Crystal record: W3VC4 (Amm2)

This crystal was built from W3MoC4 (Amm2; itself made from WC by substitution) by replacing Mo by V.

How was it computed?
The DFT code relaxed the cell in r2SCAN, with the DFT code's soft PAW datasets, plane waves to 500 eV, Gaussian smearing of 0.1 eV. A copy was also relaxed with the hybrid HSE06.

Computing times, on virtual CPUs of a shared AMD EPYC server
Method | k-points | One run
r2SCAN | 13×8×8 | 86 s on 1 CPU
r2SCAN+SOC | 13×8×8 | 94 s on 2 CPUs
HSE06 | 11×7×7 | 59 s on 6 CPUs
PBEsol+DMFT (w2dynamics) | 14×8×8 | not given
One run is the wall time to compute the 8-atom cell from scratch, at fixed geometry with those k-points, plus any analysis of its bands, orbitals and charges, which differs between methods. DMFT's k-points and times are for primitive cells, which can have fewer atoms, and one run covers its bands and all the iterations of its loop.

The formation energy's elemental references include diamond-cubic C. The resistivity is only the part that phonons cause in a perfect, ordered crystal, by the Boltzmann equation with harmonic phonons and no thermal expansion. In tests, half of 74 compounds measured 1.1 to 2 times r2SCAN's value, or 1.2 to 2.1 times PBEsol's, in part from their defects. A quarter measured more, carbides often several times as much, and a few about a third less than was computed. Spin-orbit coupling is left out, and can matter with W: in tests with Ta, W, Re, Ir and Pt, leaving it out put the resistivity 4 to 36% low. The mean over directions is the inverse of the mean conductivity, and is near a polycrystal's value. HSE06 tends to make a metal's bands too wide and its moments too large, so a GGA is often nearer to measurement.

What does the calculation predict?
Method | Formation energy (eV/atom) | Volume per atom (Å³) | Resistivity from phonons at 300 K (mean over directions), in μΩ cm
r2SCAN | −0.215 | 10.14 | 25.7
HSE06 | −0.182 | 9.99 | n/a

It has no band gap in r2SCAN, and the states at the Fermi level are mainly W d, V d and C p. It has none in HSE06 either. Dynamical mean-field theory (PBEsol+DMFT in w2dynamics; U = 4.9 eV and J = 0.64 eV on V d) describes the paramagnet at 600 K. Such results depend on U and J. The paramagnet is a Fermi liquid. It has a mass enhancement of 1.1 and no large unscreened d moment.

What is known of its stability?
At 0 K, r2SCAN finds no imaginary vibration in a supercell of 128 atoms.

Where are the atoms?
data_W3VC4
_symmetry_space_group_name_H-M 'Amm2'
_symmetry_Int_Tables_number 38
_cell_length_a 2.897
_cell_length_b 5.594
_cell_length_c 10.009
_cell_angle_alpha 90
_cell_angle_beta 90
_cell_angle_gamma 90
loop_
_atom_site_label
_atom_site_fract_x
_atom_site_fract_y
_atom_site_fract_z
C1 0 0.2513 0.1678
C2 0.5 0.2505 0.4156
V1 0.5 0 0.7492
W1 0 0 0.9988
W2 0.5 0 0.2495
W3 0 0 0.5022